Fe2CoRhN (P4/mmm)

Fe2CoRhN was derived from Fe2Co2N (P4/mmm; itself made from Fe4N by substitution) by making a 1 + 1 superlattice of Co and Rh (001) planes.

PBE: plane-wave DFT (VASP), gave the structure
SevenNet-0: machine-learned potential, relaxed for itself
r2SCAN: meta-GGA DFT (GPAW), at the PBE geometry

Computing times, on virtual CPUs of a shared server
Method | k-points | One run
PBE (VASP) | 9×9×5 | not given
r2SCAN (GPAW) | 9×9×5 | 15 min on 8 CPUs
SevenNet-0 | n/a | under 1 s on 1 CPU
One run is the wall time to compute the 10-atom cell from scratch, at fixed geometry with those k-points, plus any analysis of its bands, orbitals and charges, which differs between methods.

The density of states is a broadened average over interpolated bands, and can be 20% or more from the value at the Fermi level itself. The spins were started parallel, and another order may lie lower. The k-mesh alone can make changes of about 3% in the density of states, so its trend here is hardly resolved.

The crystal is tetragonal (P4/mmm). Its primitive cell in POSCAR format:
Fe2CoRhN
1.0
3.8361 0 0
0 3.8361 0
0 0 7.6446
N Fe Rh Co
2 4 2 2
Direct
0.5 0.5 0.2606
0.5 0.5 0.7394
0.5 0 0.2654
0.5 0 0.7346
0 0.5 0.2654
0 0.5 0.7346
0.5 0.5 0
0 0 0
0.5 0.5 0.5
0 0 0.5

Property | PBE | SevenNet-0 | r2SCAN
Formation energy (eV/atom) | 0.022 | −0.023 | n/a
Spin moment per atom (μB) | 1.40 | n/a | 1.66
Volume per atom (Å³) | 11.25 | 11.37 | n/a
Bulk modulus (GPa) | n/a | 170 | n/a
Density of states within 0.4 eV of E_F (states/eV per atom) | 1.03 | n/a | 0.73

It has no band gap in PBE, and the states at the Fermi level are mainly Fe d, Rh d and Co d.

At 0 K, SevenNet-0 finds no imaginary vibration in a supercell of 40 atoms. In PBE it is unstable against its elements.